Relaxed structures: ScZrPt4

In ScZrPt4, every Sc atom was replaced by Y, Lu or Hf. Each began in the structure of ScZrPt4, and the atoms and the lattice relaxed within its symmetry.

HfZrPt4 (F-43m), unstable to distortion according to a learned potential, relaxed in PBEsol (VASP):
{"group": "F-43m", "cell": {"a": 7.414}, "sites": [["Hf", "4c", 0.25, 0.25, 0.25], ["Pt", "16e", 0.125, 0.125, 0.625], ["Zr", "4a", 0, 0, 0]]}

YZrPt4 (F-43m), held on the lattice of ScZrPt4, relaxed in PBEsol (VASP):
{"group": "F-43m", "cell": {"a": 7.426}, "sites": [["Pt", "16e", 0.1251, 0.1251, 0.6251], ["Y", "4c", 0.25, 0.25, 0.25], ["Zr", "4a", 0, 0, 0]]}
